Crystal record: CrNb2N3 (I4/mmm)

CrNb2N3 was built from TiNb2N3 (I4/mmm; itself made from NbN by substitution) by replacing Ti by Cr.

How was it computed?
We optimised the atoms and lattice with plane-wave PBE in VASP, keeping the symmetry. We then ran all-electron LDA (FLEUR) on the result. For comparison we relaxed it with the machine-learned potential MACE-MPA-0.

Computing times, on virtual CPUs of a shared server
Method | k-points | One run
PBE (VASP) | 12×12×12 | not given
LDA (FLEUR) | 12×12×12 | 8.4 min on 4 CPUs
MACE-MPA-0 | n/a | under 1 s on 1 CPU
One run is the wall time to compute the 6-atom cell from scratch, at fixed geometry with those k-points, plus any analysis of its bands, orbitals and charges, which differs between methods.

The density of states is a broadened average over interpolated bands, and can be 20% or more from the value at the Fermi level itself. Bulk CrNb2N3 was computed with parallel spins. At its relaxed geometry under PBE, the lower of two antiparallel starts ends about 70 meV per magnetic atom lower, so the moment, gap and stability given are not the ground state's.

Where are the atoms?
The crystal is tetragonal (I4/mmm). Its primitive cell in fractional coordinates:
a, b, c = 3.071, 3.071, 6.888 Å; α, β, γ = 102.88°, 77.12°, 90°
N 0.3437 0.6563 0.3126
N 0 0 0
N 0.6563 0.3437 0.6874
Cr 0.5 0.5 0
Nb 0.1701 0.8299 0.6597
Nb 0.8299 0.1701 0.3403

What does the calculation predict?
Formation energy (eV/atom): PBE gives −0.813, MACE-MPA-0 gives −0.755
Spin moment per atom (μB): PBE gives 0.46, LDA gives 0.43
Volume per atom (Å³): PBE gives 10.27, MACE-MPA-0 gives 10.47
Density of states at E_F (states/eV per atom): PBE gives 0.48, LDA gives 0.54

It has no band gap in PBE, and the states at the Fermi level are mainly Nb d and Cr d.

What is known of its stability?
At 0 K, MACE-MPA-0 finds it unstable against strain.